Relaxed structures: Al5PAsSb3

In Al5PAsSb3, every Al atom was replaced by Ga or In. Each began in the structure of Al5PAsSb3, and the atoms and the lattice relaxed within its symmetry.

Al5PAsSb3 (Imm2), relaxed in PBEsol:
{"group": "Imm2", "cell": {"a": 4.195, "b": 4.196, "c": 29.45}, "sites": [["Al", "2a", 0, 0, 0.1967], ["Al", "2a", 0, 0, 0.4126], ["Al", "2a", 0, 0, 0.5888], ["Al", "2a", 0, 0, 0.8048], ["Al", "2a", 0, 0, 0.9972], ["As", "2b", 0, 0.5, 0.0427], ["P", "2b", 0, 0.5, 0.4551], ["Sb", "2b", 0, 0.5, 0.2507], ["Sb", "2b", 0, 0.5, 0.6428], ["Sb", "2b", 0, 0.5, 0.8586]]}

Ga5PAsSb3 (Imm2), relaxed in PBEsol:
{"group": "Imm2", "cell": {"a": 4.171, "b": 4.172, "c": 29.3}, "sites": [["As", "2b", 0, 0.5, 0.0435], ["Ga", "2a", 0, 0, 0.1971], ["Ga", "2a", 0, 0, 0.4113], ["Ga", "2a", 0, 0, 0.5899], ["Ga", "2a", 0, 0, 0.8043], ["Ga", "2a", 0, 0, 0.9973], ["P", "2b", 0, 0.5, 0.4544], ["Sb", "2b", 0, 0.5, 0.2507], ["Sb", "2b", 0, 0.5, 0.6436], ["Sb", "2b", 0, 0.5, 0.8577]]}

In5PAsSb3 (Imm2), relaxed in PBEsol:
{"group": "Imm2", "cell": {"a": 4.468, "b": 4.468, "c": 31.361}, "sites": [["As", "2a", 0, 0, 0.0436], ["In", "2b", 0, 0.5, 0.1971], ["In", "2b", 0, 0.5, 0.4111], ["In", "2b", 0, 0.5, 0.5901], ["In", "2b", 0, 0.5, 0.8043], ["In", "2b", 0, 0.5, 0.9974], ["P", "2a", 0, 0, 0.4544], ["Sb", "2a", 0, 0, 0.2507], ["Sb", "2a", 0, 0, 0.6437], ["Sb", "2a", 0, 0, 0.8576]]}

Ga5PAsSb3 (Imm2), held on the lattice of Al5PAsSb3, relaxed in r2SCAN:
{"group": "Imm2", "cell": {"a": 4.202, "b": 4.204, "c": 29.577}, "sites": [["As", "2a", 0, 0, 0.0437], ["Ga", "2b", 0, 0.5, 0.1971], ["Ga", "2b", 0, 0.5, 0.4111], ["Ga", "2b", 0, 0.5, 0.5901], ["Ga", "2b", 0, 0.5, 0.8042], ["Ga", "2b", 0, 0.5, 0.9975], ["P", "2a", 0, 0, 0.4544], ["Sb", "2a", 0, 0, 0.2506], ["Sb", "2a", 0, 0, 0.6437], ["Sb", "2a", 0, 0, 0.8575]]}

Ga5PAsSb3 (Imm2), held on the lattice of Al5PAsSb3, relaxed in PBEsol:
{"group": "Imm2", "cell": {"a": 4.195, "b": 4.196, "c": 29.45}, "sites": [["As", "2a", 0, 0, 0.0436], ["Ga", "2b", 0, 0.5, 0.1971], ["Ga", "2b", 0, 0.5, 0.4113], ["Ga", "2b", 0, 0.5, 0.59], ["Ga", "2b", 0, 0.5, 0.8043], ["Ga", "2b", 0, 0.5, 0.9973], ["P", "2a", 0, 0, 0.4544], ["Sb", "2a", 0, 0, 0.2507], ["Sb", "2a", 0, 0, 0.6437], ["Sb", "2a", 0, 0, 0.8576]]}
